Relaxed structures: BaSrTiRuO6

A uniaxial stress strained BaSrTiRuO6 along [111]. Positive strain is tensile. The atoms and the rest of the lattice relaxed, so that the only stress is the imposed one.

BaSrTiRuO6 (F-43m), spin-polarized, relaxed in r2SCAN+D3(BJ):
{"group": "F-43m", "cell": {"a": 7.893}, "sites": [["Ba", "4c", 0.25, 0.25, 0.25], ["O", "24f", 0, 0, 0.2486], ["Ru", "4b", 0, 0, 0.5], ["Sr", "4d", 0.25, 0.25, 0.75], ["Ti", "4a", 0, 0, 0]]}

BaSrTiRuO6 (F-43m), +1.5% uniaxial strain along [111], spin-polarized, relaxed in r2SCAN:
{"group": "R3m", "cell": {"a": 5.575, "c": 13.917}, "sites": [["Ba", "3a", 0, 0, 0.7503], ["O", "9b", 0.0015, 0.5008, 0.7493], ["O", "9b", 0.1674, 0.3349, 0.584], ["Ru", "3a", 0, 0, 0.5], ["Sr", "3a", 0, 0, 0.2498], ["Ti", "3a", 0, 0, 0]]}

BaSrTiRuO6 (F-43m), +1.5% uniaxial strain along [111], spin-polarized, relaxed in PBEsol:
{"group": "R3m", "cell": {"a": 5.54, "c": 13.831}, "sites": [["Ba", "3a", 0, 0, 0.2497], ["O", "9b", 0.0012, 0.5006, 0.7495], ["O", "9b", 0.1673, 0.3345, 0.5839], ["Ru", "3a", 0, 0, 0.5], ["Sr", "3a", 0, 0, 0.7502], ["Ti", "3a", 0, 0, 0]]}

BaSrTiRuO6 (F-43m), +1.5% uniaxial strain along [111], spin-polarized, relaxed in r2SCAN+D3(BJ):
{"group": "R3m", "cell": {"a": 5.559, "c": 13.876}, "sites": [["Ba", "3a", 0, 0, 0.7503], ["O", "9b", 0.0016, 0.5008, 0.7493], ["O", "9b", 0.1674, 0.3349, 0.584], ["Ru", "3a", 0, 0, 0.5], ["Sr", "3a", 0, 0, 0.2498], ["Ti", "3a", 0, 0, 0]]}

BaSrTiRuO6 (F-43m), +3% uniaxial strain along [111], spin-polarized, relaxed in r2SCAN:
{"group": "R3m", "cell": {"a": 5.554, "c": 14.123}, "sites": [["Ba", "3a", 0, 0, 0.7507], ["O", "9b", 0.0012, 0.5006, 0.7492], ["O", "9b", 0.1673, 0.3345, 0.5841], ["Ru", "3a", 0, 0, 0.5], ["Sr", "3a", 0, 0, 0.2496], ["Ti", "3a", 0, 0, 0.9999]]}

BaSrTiRuO6 (F-43m), +3% uniaxial strain along [111], spin-polarized, relaxed in PBEsol:
{"group": "R3m", "cell": {"a": 5.518, "c": 14.035}, "sites": [["Ba", "3a", 0, 0, 0.7507], ["O", "9b", 0.0008, 0.5004, 0.7493], ["O", "9b", 0.1671, 0.3342, 0.584], ["Ru", "3a", 0, 0, 0.5], ["Sr", "3a", 0, 0, 0.2496], ["Ti", "3a", 0, 0, 0.9999]]}

BaSrTiRuO6 (F-43m), +3% uniaxial strain along [111], spin-polarized, relaxed in r2SCAN+D3(BJ):
{"group": "R3m", "cell": {"a": 5.538, "c": 14.081}, "sites": [["Ba", "3a", 0, 0, 0.7507], ["O", "9b", 0.0012, 0.5006, 0.7491], ["O", "9b", 0.1673, 0.3345, 0.5841], ["Ru", "3a", 0, 0, 0.5], ["Sr", "3a", 0, 0, 0.2496], ["Ti", "3a", 0, 0, 0.9999]]}

BaSrTiRuO6 (F-43m), +4.5% uniaxial strain along [111], spin-polarized, relaxed in r2SCAN:
{"group": "R3m", "cell": {"a": 5.534, "c": 14.328}, "sites": [["Ba", "3a", 0, 0, 0.249], ["O", "9b", 0.0009, 0.5004, 0.7492], ["O", "9b", 0.1671, 0.3343, 0.5843], ["Ru", "3a", 0, 0, 0.5], ["Sr", "3a", 0, 0, 0.7504], ["Ti", "3a", 0, 0, 0.0001]]}

BaSrTiRuO6 (F-43m), +4.5% uniaxial strain along [111], spin-polarized, relaxed in PBEsol:
{"group": "R3m", "cell": {"a": 5.497, "c": 14.24}, "sites": [["Ba", "3a", 0, 0, 0.249], ["O", "9b", 0.0005, 0.5003, 0.7493], ["O", "9b", 0.1669, 0.3338, 0.5842], ["Ru", "3a", 0, 0, 0.5], ["Sr", "3a", 0, 0, 0.7505], ["Ti", "3a", 0, 0, 0.0001]]}

BaSrTiRuO6 (F-43m), +4.5% uniaxial strain along [111], spin-polarized, relaxed in r2SCAN+D3(BJ):
{"group": "R3m", "cell": {"a": 5.518, "c": 14.286}, "sites": [["Ba", "3a", 0, 0, 0.249], ["O", "9b", 0.0009, 0.5004, 0.7491], ["O", "9b", 0.1671, 0.3343, 0.5844], ["Ru", "3a", 0, 0, 0.5], ["Sr", "3a", 0, 0, 0.7504], ["Ti", "3a", 0, 0, 0.0001]]}

BaSrTiRuO6 (F-43m), +4.5% uniaxial strain along [111], other dimensions held, spin-polarized, relaxed in r2SCAN:
{"group": "R3m", "cell": {"a": 5.598, "c": 14.328}, "sites": [["Ba", "3a", 0, 0, 0.2492], ["O", "9b", 0.001, 0.5005, 0.7493], ["O", "9b", 0.1672, 0.3344, 0.5842], ["Ru", "3a", 0, 0, 0.5], ["Sr", "3a", 0, 0, 0.7504], ["Ti", "3a", 0, 0, 0.0001]]}

BaSrTiRuO6 (F-43m), +4.5% uniaxial strain along [111], other dimensions held, spin-polarized, relaxed in PBEsol:
{"group": "R3m", "cell": {"a": 5.563, "c": 14.24}, "sites": [["Ba", "3a", 0, 0, 0.2492], ["O", "9b", 0.0006, 0.5003, 0.7494], ["O", "9b", 0.167, 0.334, 0.5841], ["Ru", "3a", 0, 0, 0.5], ["Sr", "3a", 0, 0, 0.7504], ["Ti", "3a", 0, 0, 0.0001]]}

BaSrTiRuO6 (F-43m), +4.5% uniaxial strain along [111], other dimensions held, spin-polarized, relaxed in r2SCAN+D3(BJ):
{"group": "R3m", "cell": {"a": 5.581, "c": 14.286}, "sites": [["Ba", "3a", 0, 0, 0.2492], ["O", "9b", 0.001, 0.5005, 0.7492], ["O", "9b", 0.1672, 0.3344, 0.5842], ["Ru", "3a", 0, 0, 0.5], ["Sr", "3a", 0, 0, 0.7504], ["Ti", "3a", 0, 0, 0.0001]]}
